Hf3PtSe8 (P-1)

This crystal was derived from Hf3PtSe8 (C2/m; itself made from HfSe2 by substitution) by rearranging the Hf and Pt atoms into a pattern of space group P-1.

Method
Structure relaxed by rev-vdW-DF2 in the program VASP. Also run on that structure: the hybrid HSE06+D3(BJ) (VASP).

Computing times, on virtual CPUs of a shared Intel Xeon server
Method | k-points | One run
rev-vdW-DF2 (VASP) | 3×3×2 | not given
r2SCAN+D3(BJ) (GPAW) | 3×3×2 | 28 min on 8 CPUs
r2SCAN0 (VASP) | 2×2×1 | not given
HSE06+D3(BJ) (VASP) | 2×2×1 | not given
One run is the wall time to compute the 24-atom cell from scratch, at fixed geometry with those k-points, plus any analysis of its bands, orbitals and charges, which differs between methods.

Spin-orbit coupling is left out of the properties listed below, though the crystal holds Pt.

Structure
data_Hf3PtSe8
_symmetry_space_group_name_H-M 'P-1'
_symmetry_Int_Tables_number 2
_cell_length_a 7.197
_cell_length_b 7.362
_cell_length_c 11.503
_cell_angle_alpha 98.93
_cell_angle_beta 92.93
_cell_angle_gamma 105.02
loop_
_atom_site_label
_atom_site_fract_x
_atom_site_fract_y
_atom_site_fract_z
Se1 0.0081 0.2084 0.7656
Se2 0.9638 0.3022 0.2327
Se3 0.4911 0.0698 0.7347
Se4 0.5334 0.4551 0.2664
Se5 0.2231 0.177 0.4806
Se6 0.2196 0.6722 0.476
Se7 0.2804 0.5734 0.0263
Se8 0.2758 0.08 0.0172
Hf1 0.25 0.1421 0.249
Pt1 0.2493 0.6113 0.2509
Hf2 0.5 0 0.5
Hf3 0.5 0.5 0.5
Hf4 0.0049 0.7487 0.0023

Properties
Property | Method and value
Band gap (eV) | rev-vdW-DF2 gives 0.18, HSE06+D3(BJ) gives 0.79
Formation energy (eV/atom) | rev-vdW-DF2 gives −1.041
Volume per atom (Å³) | rev-vdW-DF2 gives 24.12

r2SCAN0 typically makes a semiconductor's gap 0.7 eV too wide. The hybrid r2SCAN0 in the program VASP disagrees on the band gap, giving 1.55 eV. The machine-learned potential PET-OMAD-S+D3(BJ) disagrees on the volume per atom, giving 21.63 Å³.

Stability
At 0 K, the machine-learned potential PET-OMAD-S+D3(BJ) finds it unstable, with imaginary vibration at the zone centre (down to 33i cm⁻¹). In rev-vdW-DF2 another ordering, of space group P-1, lies 24 meV/atom lower.